Pd4BiP (Cm)

This crystal was modelled from Pd2Sb (Cmc21) by replacing Sb by P, then replacing 50% of the P by Bi in an ordered pattern.

How was it computed?
r2SCAN: meta-GGA DFT (our DFT code), gave the structure
HSE06: hybrid DFT (our DFT code), relaxed for itself
PBEsol: plane-wave DFT (our DFT code), relaxed for itself

Computing times, on virtual CPUs of a shared Intel Xeon server
Method | k-points | One run
r2SCAN (our DFT code) | 9×5×9 | 2.3 min on 4 CPUs
r2SCAN (VASP) | 9×5×9 | not given
PBEsol (our DFT code) | 9×5×9 | 3.7 min on 2 CPUs
SCAN+rVV10 (VASP) | 9×5×9 | not given
r2SCAN+SOC (our DFT code) | 9×5×9 | 3.8 min on 8 CPUs
HSE06 (our DFT code) | 9×5×9 | 2.6 min on 16 CPUs
HISS (our DFT code) | 9×5×9 | 2.8 min on 16 CPUs
One run is the wall time to compute the 12-atom cell from scratch, at fixed geometry with those k-points, plus any analysis of its bands, orbitals and charges, which differs between methods.

An atom moved by 0.9 Å as the cell relaxed, so its bonds may not be those that it was built with. A machine-learned potential finds that this structure, once disturbed, distorts and gains at least 5 meV per atom. The formation energy's elemental references include orthorhombic P. HSE06 tends to make a metal's bands too wide and its moments too large, so a GGA is often nearer to measurement. The density of states is a broadened average over interpolated bands, and can be 20% or more from the value at the Fermi level itself.

Where are the atoms?
The crystal is monoclinic (Cm). Its primitive cell in extended XYZ format, in Å:
12
Lattice="3.4325 0 0 0 -0.1598 6.6672 1.7162 -9.0221 0.2112" pbc="T T T"
Pd 1.716 -8.161 3.823
Pd 3.433 -0.411 6.171
Pd 1.716 -6.469 6.208
Pd 3.432 -3.285 2.712
Pd 1.716 -3.417 0.128
Pd 3.432 -5.683 4.28
Pd 1.716 -1.916 4.609
Pd 3.432 -7.65 1.39
Bi 1.716 -5.49 2.141
Bi 1.716 -1.187 1.922
P 3.432 -3.511 5.148
P 3.432 -7.978 5.528

What does the calculation predict?
Formation energy (eV/atom): r2SCAN gives −0.328, HSE06 gives −0.495, PBEsol gives −0.347
Volume per atom (Å³): r2SCAN gives 17.20, HSE06 gives 16.91, PBEsol gives 16.68
Density of states within 0.4 eV of E_F (states/eV per atom): r2SCAN gives 0.36, HSE06 gives 0.27, PBEsol gives 0.36

It has no band gap in r2SCAN. It has none in HSE06 or HISS either.

What is known of its stability?
At 0 K, the machine-learned potential PET-MAD-S 1.6 finds it unstable, with imaginary vibration in a supercell of 24 atoms (down to 47i cm⁻¹).